Relaxed structures: Zr2SiGeO8

One point defect at a time was put into Zr2SiGeO8: O vacancy (next to 1 Si); Zr vacancy (site 2 of 2); O interstitial. The perfect cell has 24 atoms. Its lattice was held, and the atoms relaxed.

A neutral O interstitial in Zr2SiGeO8 (I-4), 24-atom cell, relaxed in PBEsol (Quantum ESPRESSO):
25
Lattice="-2.4017 -2.4017 5.2536 2.4017 2.4017 5.2536 -4.8035 4.8035 0" pbc="T T T"
O -3.385 3.994 0.839
O -1.252 0.79 0.945
Zr -2.269 -0.025 2.685
Zr -2.461 4.75 2.654
O -4.479 4.434 3.216
O -3.976 3.09 3.328
O -0.901 1.45 3.592
O -3.201 1.027 4.43
O -1.664 3.778 4.42
O -1.553 -1.075 4.456
O -3.187 5.945 4.457
Ge -2.344 2.351 5.205
Zr -0.018 0.098 5.305
Ge -7.142 2.413 5.309
Zr 0.031 4.748 5.264
O -1.075 1.578 6.174
O -3.52 3.318 6.228
O -3.578 0.829 7.031
O -1.106 3.864 6.971
O -1.193 -0.775 7.082
O -3.646 5.536 7.054
Si -2.558 4.39 7.555
Si -2.381 0.069 7.89
O -3.222 3.441 8.704
O -1.568 1.232 8.75
